Relaxed structures: LuH2O2Cl

In LuH2O2Cl, every O atom was replaced by S or Se. Each began in the structure of LuH2O2Cl, and the atoms and the lattice relaxed within its symmetry.

LuH2O2Cl (P21/m), relaxed in LDA (VASP):
{"group": "P2_1/m", "cell": {"a": 6.058, "b": 3.438, "c": 6.336, "beta": 104.0}, "sites": [["Cl", "2e", 0.2745, 0.25, 0.0678], ["H", "2e", 0.1264, 0.75, 0.8165], ["H", "2e", 0.3699, 0.25, 0.7482], ["Lu", "2e", 0.2233, 0.75, 0.3944], ["O", "2e", 0.0395, 0.75, 0.6629], ["O", "2e", 0.3956, 0.25, 0.5996]]}

LuH2S2Cl (P21/m), relaxed in PBEsol (our DFT code):
{"group": "P2_1/m", "cell": {"a": 7.246, "b": 3.731, "c": 7.778, "beta": 101.8}, "sites": [["Cl", "2e", 0.119, 0.75, 0.2746], ["H", "2e", 0.1474, 0.75, 0.8828], ["H", "2e", 0.2221, 0.25, 0.658], ["Lu", "2e", 0.3739, 0.25, 0.2297], ["S", "2e", 0.3332, 0.75, 0.9627], ["S", "2e", 0.3861, 0.25, 0.5984]]}

LuH2Se2Cl (P21/m), relaxed in PBEsol (our DFT code) (doubtful: two programs disagree under PBEsol):
{"group": "P2_1/m", "cell": {"a": 7.448, "b": 3.826, "c": 8.266, "beta": 101.33}, "sites": [["Cl", "2e", 0.13, 0.75, 0.277], ["H", "2e", 0.133, 0.75, 0.8865], ["H", "2e", 0.212, 0.25, 0.6641], ["Lu", "2e", 0.3689, 0.25, 0.2308], ["Se", "2e", 0.3307, 0.75, 0.9645], ["Se", "2e", 0.3834, 0.25, 0.598]]}

LuH2Se2Cl (P21/m), relaxed in r2SCAN (our DFT code) (doubtful: two programs disagree under PBEsol):
{"group": "P2_1/m", "cell": {"a": 7.636, "b": 3.866, "c": 8.461, "beta": 101.43}, "sites": [["Cl", "2e", 0.1379, 0.75, 0.2798], ["H", "2e", 0.1379, 0.75, 0.8963], ["H", "2e", 0.2231, 0.25, 0.667], ["Lu", "2e", 0.3704, 0.25, 0.2308], ["Se", "2e", 0.3296, 0.75, 0.9679], ["Se", "2e", 0.3868, 0.25, 0.6016]]}

LuH2Se2Cl (P21/m), relaxed in LDA (VASP) (doubtful: it relaxed to a cell whose proportions differ from the given one's by over 8%):
{"group": "P2_1/m", "cell": {"a": 7.158, "b": 3.79, "c": 8.126, "beta": 100.75}, "sites": [["Cl", "2e", 0.1191, 0.75, 0.2812], ["H", "2e", 0.12, 0.75, 0.8861], ["H", "2e", 0.1954, 0.25, 0.663], ["Lu", "2e", 0.3673, 0.25, 0.233], ["Se", "2e", 0.3257, 0.75, 0.9651], ["Se", "2e", 0.3771, 0.25, 0.5978]]}
